Relaxed structures: FeCu3C6N6

In FeCu3C6N6, every C atom was replaced by Si or Ge. Each began in the structure of FeCu3C6N6, and the atoms and the lattice relaxed within its symmetry.

FeCu3C6N6 (P-31m), spin-polarized, relaxed in r2SCAN (our DFT code):
{"group": "P-31m", "cell": {"a": 6.473, "c": 7.046}, "sites": [["C", "6k", 0, 0.227, 0.3341], ["Cu", "3f", 0, 0.5, 0], ["Fe", "1b", 0, 0, 0.5], ["N", "6k", 0, 0.3494, 0.2131]]}

FeCu3C6N6 (P-31m), spin-polarized, relaxed in PBEsol (our DFT code):
{"group": "P-31m", "cell": {"a": 6.607, "c": 6.88}, "sites": [["C", "6k", 0, 0.2206, 0.3325], ["Cu", "3f", 0, 0.5, 0], ["Fe", "1b", 0, 0, 0.5], ["N", "6k", 0, 0.3443, 0.2106]]}

FeCu3Si6N6 (P-31m), unstable to distortion according to a learned potential, relaxed in PBEsol (our DFT code):
{"group": "P-31m", "cell": {"a": 6.276, "c": 8.801}, "sites": [["Cu", "3f", 0, 0.5, 0], ["Fe", "1b", 0, 0, 0.5], ["N", "6k", 0, 0.3681, 0.1749], ["Si", "6k", 0, 0.2574, 0.3354]]}

FeCu3Si6N6 (P-31m), unstable to distortion according to a learned potential, relaxed in r2SCAN-L (VASP):
{"group": "P-31m", "cell": {"a": 6.466, "c": 8.767}, "sites": [["Cu", "3f", 0, 0.5, 0], ["Fe", "1b", 0, 0, 0.5], ["N", "6k", 0, 0.3583, 0.1725], ["Si", "6k", 0, 0.2515, 0.3331]]}
